Relaxed structures: TiSnTe4

In TiSnTe4, every Ti atom was replaced by Zr, Mo or Hf. Each began in the structure of TiSnTe4, and the atoms and the lattice relaxed within its symmetry.

TiSnTe4 (P3m1), relaxed in rev-vdW-DF2 (VASP):
{"group": "P3m1", "cell": {"a": 3.959, "c": 13.181}, "sites": [["Sn", "1c", "2/3", "1/3", 0.1224], ["Te", "1a", 0, 0, 0.5041], ["Te", "1a", 0, 0, 0.9808], ["Te", "1b", "1/3", "2/3", 0.2627], ["Te", "1c", "2/3", "1/3", 0.7515], ["Ti", "1b", "1/3", "2/3", 0.6284]]}

ZrSnTe4 (P3m1), relaxed in rev-vdW-DF2 (VASP):
{"group": "P3m1", "cell": {"a": 4.039, "c": 13.444}, "sites": [["Sn", "1c", "2/3", "1/3", 0.1225], ["Te", "1a", 0, 0, 0.4968], ["Te", "1a", 0, 0, 0.9866], ["Te", "1b", "1/3", "2/3", 0.2571], ["Te", "1c", "2/3", "1/3", 0.7588], ["Zr", "1b", "1/3", "2/3", 0.6282]]}

MoSnTe4 (P3m1), unstable to distortion according to a learned potential, relaxed in rev-vdW-DF2 (VASP):
{"group": "P3m1", "cell": {"a": 3.804, "c": 13.595}, "sites": [["Mo", "1b", "1/3", "2/3", 0.6271], ["Sn", "1c", "2/3", "1/3", 0.1236], ["Te", "1a", 0, 0, 0.5008], ["Te", "1a", 0, 0, 0.9774], ["Te", "1b", "1/3", "2/3", 0.2683], ["Te", "1c", "2/3", "1/3", 0.7527]]}

ZrSnTe4 (P3m1), held on the lattice of TiSnTe4, relaxed in rev-vdW-DF2 (VASP):
{"group": "P3m1", "cell": {"a": 3.959, "c": 13.185}, "sites": [["Sn", "1c", "2/3", "1/3", 0.1231], ["Te", "1a", 0, 0, 0.4917], ["Te", "1a", 0, 0, 0.9829], ["Te", "1b", "1/3", "2/3", 0.2617], ["Te", "1c", "2/3", "1/3", 0.7629], ["Zr", "1b", "1/3", "2/3", 0.6277]]}
